Relaxed structures: SiC

In SiC, every Si atom was replaced by Nb, Sn or Ta. Each began in the structure of SiC, and the atoms and the lattice relaxed within its symmetry.

NbC (P3m1), relaxed in PBE (VASP):
{"group": "P3m1", "cell": {"a": 3.619, "c": 12.039}, "sites": [["C", "1a", 0, 0, 0.0373], ["C", "1a", 0, 0, 0.4209], ["C", "1b", "1/3", "2/3", 0.2238], ["C", "1b", "1/3", "2/3", 0.8466], ["C", "1c", "2/3", "1/3", 0.6425], ["Nb", "1a", 0, 0, 0.2246], ["Nb", "1a", 0, 0, 0.5985], ["Nb", "1b", "1/3", "2/3", 0.0394], ["Nb", "1b", "1/3", "2/3", 0.4002], ["Nb", "1c", "2/3", "1/3", 0.8162]]}
